Relaxed structures: Zr5In3

Films of Zr5In3 with (110) faces were cut to different thicknesses. Each has the bulk's composition, and bare surfaces. Indices refer to the conventional cell of the ordered crystal (Fmmm). On the tetragonal axes of the simpler crystal in which Zr and In aren't told apart, (110) is of the type {101}. The in-plane lattice was held at the bulk's, and all atoms relaxed.

Zr5In3 (Fmmm), relaxed in PBEsol:
{"group": "Fmmm", "cell": {"a": 6.454, "b": 8.272, "c": 12.915}, "sites": [["In", "4b", 0, 0, 0.5], ["In", "8i", 0, 0, 0.2451], ["Zr", "4a", 0, 0, 0], ["Zr", "16j", 0.25, 0.25, 0.1241]]}

The (110) surface of Zr5In3 (Fmmm), 5.1 Å film, relaxed in r2SCAN:
16
Lattice="13.1212 0 0 0 5.2908 0 0 0 15.5442" pbc="T T F"
In 0 1.929 5.921
In 3.461 1.89 6.228
In 9.66 1.89 6.228
Zr 6.561 1.944 6.259
Zr 1.519 4.512 6.55
Zr 11.602 4.512 6.55
Zr 4.974 4.498 6.947
Zr 8.147 4.498 6.947
Zr 1.586 1.509 8.598
Zr 11.535 1.509 8.598
Zr 5.042 1.495 8.994
Zr 8.079 1.495 8.994
Zr 0 4.063 9.285
In 3.1 4.117 9.316
In 10.022 4.117 9.316
In 6.561 4.077 9.623

The (110) surface of Zr5In3 (Fmmm), 5.1 Å film, relaxed in PBEsol:
16
Lattice="12.9145 0 0 0 5.2462 0 0 0 15.5442" pbc="T T F"
In 0 2.088 6.216
In 3.294 2.043 6.353
In 9.621 2.043 6.353
Zr 6.457 2.107 6.395
Zr 1.561 4.63 6.637
Zr 11.353 4.63 6.637
Zr 4.947 4.61 6.747
Zr 7.967 4.61 6.747
Zr 1.51 1.346 8.797
Zr 11.405 1.346 8.797
Zr 4.896 1.326 8.908
Zr 8.018 1.326 8.908
Zr 0 3.849 9.149
In 3.164 3.913 9.191
In 9.751 3.913 9.191
In 6.457 3.868 9.329

The (110) surface of Zr5In3 (Fmmm), 7.6 Å film, relaxed in r2SCAN:
24
Lattice="13.1212 0 0 0 5.2908 0 0 0 18.0883" pbc="T T F"
In 0 2.21 6.348
In 3.333 2.204 6.368
In 9.788 2.204 6.368
Zr 6.561 2.283 6.38
Zr 4.993 4.837 6.577
Zr 8.128 4.837 6.577
Zr 1.647 4.859 6.609
Zr 11.474 4.859 6.609
Zr 1.611 1.359 9.044
Zr 4.989 1.359 9.044
Zr 8.132 1.359 9.044
Zr 11.511 1.359 9.044
Zr 0 4.004 9.044
In 3.241 4.004 9.044
In 6.561 4.004 9.044
In 9.88 4.004 9.044
Zr 1.647 3.15 11.48
Zr 11.474 3.15 11.48
Zr 4.993 3.172 11.511
Zr 8.128 3.172 11.511
Zr 6.561 0.435 11.708
In 0 0.509 11.74
In 3.333 0.514 11.72
In 9.788 0.514 11.72

The (110) surface of Zr5In3 (Fmmm), 7.6 Å film, relaxed in PBEsol:
24
Lattice="12.9145 0 0 0 5.2462 0 0 0 18.0883" pbc="T T F"
In 0 2.206 6.369
In 3.268 2.203 6.388
In 9.647 2.203 6.388
Zr 6.457 2.288 6.408
Zr 4.92 4.827 6.608
Zr 7.995 4.827 6.608
Zr 1.617 4.835 6.661
Zr 11.298 4.835 6.661
Zr 1.592 1.348 9.044
Zr 4.912 1.348 9.044
Zr 8.002 1.348 9.044
Zr 11.322 1.348 9.044
Zr 0 3.971 9.044
In 3.206 3.971 9.044
In 6.457 3.971 9.044
In 9.708 3.971 9.044
Zr 1.617 3.106 11.427
Zr 11.298 3.106 11.427
Zr 4.92 3.115 11.481
Zr 7.995 3.115 11.481
Zr 6.457 0.408 11.681
In 0 0.489 11.719
In 3.268 0.493 11.701
In 9.647 0.493 11.701

The (110) surface of Zr5In3 (Fmmm), 10.2 Å film, relaxed in r2SCAN:
32
Lattice="13.1212 0 0 0 5.2908 0 0 0 20.6325" pbc="T T F"
In 0 2.09 6.349
In 3.358 2.102 6.346
In 9.763 2.102 6.346
Zr 6.561 2.155 6.371
Zr 1.66 4.722 6.537
Zr 11.462 4.722 6.537
Zr 4.992 4.699 6.612
Zr 8.129 4.699 6.612
Zr 1.637 1.372 8.979
Zr 4.954 1.366 9.016
Zr 8.167 1.366 9.016
Zr 11.484 1.372 8.979
Zr 0 4.027 8.967
In 3.217 4.017 9.065
In 6.561 3.983 9.115
In 9.905 4.017 9.065
In 0 0.738 11.518
In 3.344 0.703 11.568
In 9.777 0.703 11.568
Zr 1.607 3.354 11.617
Zr 11.514 3.354 11.617
Zr 6.561 0.693 11.666
Zr 4.923 3.349 11.653
Zr 8.198 3.349 11.653
Zr 1.569 0.021 14.021
Zr 11.553 0.021 14.021
Zr 4.901 5.289 14.096
Zr 8.22 5.289 14.096
Zr 0 2.565 14.262
In 3.202 2.619 14.286
In 6.561 2.631 14.283
In 9.919 2.619 14.286

The (110) surface of Zr5In3 (Fmmm), 10.2 Å film, relaxed in PBEsol:
32
Lattice="12.9145 0 0 0 5.2462 0 0 0 20.6325" pbc="T T F"
In 0 2.135 6.366
In 3.287 2.144 6.381
In 9.627 2.144 6.381
Zr 6.457 2.225 6.438
Zr 1.619 4.742 6.604
Zr 4.915 4.741 6.65
Zr 8 4.741 6.65
Zr 11.296 4.742 6.604
Zr 1.602 1.4 8.996
Zr 4.879 1.388 9.034
Zr 8.036 1.388 9.034
Zr 11.313 1.4 8.996
Zr 0 4.015 8.985
In 3.18 4.011 9.08
In 6.457 3.987 9.118
In 9.734 4.011 9.08
In 0 0.694 11.515
In 3.277 0.669 11.553
Zr 6.457 0.665 11.647
In 9.638 0.669 11.553
Zr 1.579 3.293 11.598
Zr 4.855 3.281 11.636
Zr 8.059 3.281 11.636
Zr 11.336 3.293 11.598
Zr 1.542 5.185 13.983
Zr 4.838 5.185 14.028
Zr 8.076 5.185 14.028
Zr 11.372 5.185 13.983
Zr 0 2.456 14.195
In 3.17 2.536 14.252
In 6.457 2.546 14.266
In 9.745 2.536 14.252

The (110) surface of Zr5In3 (Fmmm), 12.7 Å film, relaxed in r2SCAN:
40
Lattice="13.1212 0 0 0 5.2908 0 0 0 23.1767" pbc="T T F"
In 3.349 2.136 6.342
In 9.772 2.136 6.342
Zr 6.561 2.194 6.337
In 0 2.132 6.351
Zr 1.661 4.766 6.548
Zr 11.46 4.766 6.548
Zr 5.001 4.737 6.573
Zr 8.121 4.737 6.573
Zr 1.623 1.382 8.997
Zr 4.962 1.361 8.99
Zr 8.159 1.361 8.99
Zr 11.498 1.382 8.997
Zr 0 4.04 8.969
In 3.217 4.027 9.036
In 9.904 4.027 9.036
In 6.561 3.986 9.072
In 0 0.716 11.588
In 3.347 0.716 11.588
Zr 6.561 0.716 11.588
In 9.774 0.716 11.588
Zr 1.634 3.361 11.588
Zr 4.913 3.361 11.588
Zr 8.208 3.361 11.588
Zr 11.487 3.361 11.588
In 3.217 2.695 14.141
In 6.561 2.737 14.104
In 9.904 2.695 14.141
Zr 1.623 0.05 14.179
Zr 11.498 0.05 14.179
Zr 4.962 0.071 14.186
Zr 8.159 0.071 14.186
Zr 0 2.682 14.208
Zr 1.661 1.957 16.628
Zr 5.001 1.986 16.604
Zr 8.121 1.986 16.604
Zr 11.46 1.957 16.628
Zr 6.561 4.529 16.84
In 0 4.59 16.826
In 3.349 4.586 16.835
In 9.772 4.586 16.835

The (110) surface of Zr5In3 (Fmmm), 12.7 Å film, relaxed in PBEsol:
40
Lattice="12.9145 0 0 0 5.2462 0 0 0 23.1767" pbc="T T F"
In 0 2.197 6.383
In 3.281 2.195 6.392
In 9.634 2.195 6.392
Zr 6.457 2.27 6.412
Zr 1.621 4.806 6.629
Zr 4.925 4.791 6.623
Zr 7.99 4.791 6.623
Zr 11.294 4.806 6.629
Zr 1.594 1.423 9.026
Zr 4.887 1.4 9.023
Zr 8.028 1.4 9.023
Zr 11.321 1.423 9.026
Zr 0 4.045 9.004
In 3.181 4.039 9.065
In 6.457 4.005 9.089
In 9.733 4.039 9.065
In 0 0.71 11.588
In 3.284 0.71 11.588
Zr 6.457 0.71 11.588
In 9.631 0.71 11.588
Zr 1.607 3.333 11.588
Zr 4.847 3.333 11.588
Zr 8.068 3.333 11.588
Zr 11.308 3.333 11.588
In 3.181 2.627 14.112
In 9.733 2.627 14.112
In 6.457 2.661 14.088
Zr 4.887 0.02 14.154
Zr 8.028 0.02 14.154
Zr 0 2.621 14.172
Zr 1.594 5.243 14.15
Zr 11.321 5.243 14.15
Zr 1.621 1.86 16.548
Zr 11.294 1.86 16.548
Zr 4.925 1.875 16.554
Zr 7.99 1.875 16.554
Zr 6.457 4.396 16.765
In 0 4.468 16.794
In 3.281 4.471 16.785
In 9.634 4.471 16.785
